Monoclinic Ge2SSe from first principles

Ge2SSe was modelled from Ge2STe (Cm; itself made from GeTe by substitution) by replacing Te by Se.

PBEsol: plane-wave DFT (GPAW), gave the structure
G0W0@PBE: many-body GW (VASP), at the PBEsol geometry
PET-MAD-S 1.6: machine-learned potential, relaxed for itself
LAK: meta-GGA DFT (VASP), at the PBEsol geometry

Computing times, on virtual CPUs of a shared server
Method | k-points | One run
PBEsol (GPAW) | 9×9×5 | 1.8 min on 2 CPUs
LAK (VASP) | 9×9×5 | not given
r2SCAN0 (VASP) | 5×5×3 | not given
G0W0@PBE (VASP) | 4×4×2 | not given
PET-MAD-S 1.6 | n/a | under 1 s on 1 CPU
One run is the wall time to compute the 4-atom cell from scratch, at fixed geometry with those k-points, plus any analysis of its bands, orbitals and charges, which differs between methods.

The G0W0@PBE k-mesh misses a band edge, which was reached by a step of 0.17 eV along the PBEsol bands. The formation energy's elemental references include the S8 molecule.

The crystal is monoclinic (Cm). Its primitive cell in fractional coordinates:
a, b, c = 3.904, 3.904, 6.636 Å; α, β, γ = 106.53°, 106.53°, 58.9°
S 0.7853 0.7853 0.2615
Ge 0.0018 0.0018 0.0103
Ge 0.4954 0.4954 0.4887
Se 0.2805 0.2805 0.7604

Ge has 3 S at 2.56 to 2.85 and 3 Se at 2.66 to 2.90 Å.

At 0 K, PET-MAD-S 1.6 finds no imaginary vibration in a supercell of 32 atoms.

Property | Method and value
Band gap (eV) | G0W0@PBE gives 0.20, LAK gives 0.37
Formation energy (eV/atom) | PBEsol gives −0.275, PET-MAD-S 1.6 gives −0.179
Volume per atom (Å³) | PBEsol gives 20.47, PET-MAD-S 1.6 gives 22.48
Bulk modulus (GPa) | PET-MAD-S 1.6 gives 28

The hybrid r2SCAN0 in the program VASP disagrees on the band gap, giving 0.89 eV.